Relaxed structures: Hf4P2Se3SCl2

In a sheet of Hf4P2Se3SCl2, every S atom was replaced by O or Te. Each began in the structure of Hf4P2Se3SCl2, and the atoms and the in-plane lattice relaxed within its symmetry.

A sheet of Hf4P2Se3OCl2, relaxed in PBEsol (VASP):
12
Lattice="3.5744 6.2309 0 -7.1488 0 0 0 0 16.0648" pbc="T T F"
Cl -3.512 1.019 6.479
Cl -0.063 1.019 6.479
P 1.787 4.303 6.494
P -1.787 4.176 6.556
Hf -3.666 3.135 7.982
Hf 0.092 3.135 7.982
Hf -1.787 6.184 8.041
Hf 1.787 6.117 8.074
O -5.362 1.991 8.564
Se -1.787 2.103 9.591
Se -3.548 5.217 9.692
Se -0.026 5.217 9.692

A sheet of Hf4P2TeSe3Cl2, relaxed in PBEsol (VASP):
12
Lattice="3.6849 6.4238 0 -7.3698 0 0 0 0 16.1867" pbc="T T F"
Cl -3.707 1.057 6.524
Cl 0.022 1.057 6.524
P 1.842 4.295 6.514
P -1.842 4.356 6.516
Hf -3.665 3.32 7.916
Hf -0.02 3.32 7.916
Hf -1.842 6.28 8.009
Hf 1.842 6.291 7.985
Se -1.842 2.078 9.447
Se -3.699 5.382 9.592
Se 0.014 5.382 9.592
Te -5.527 2.149 9.792
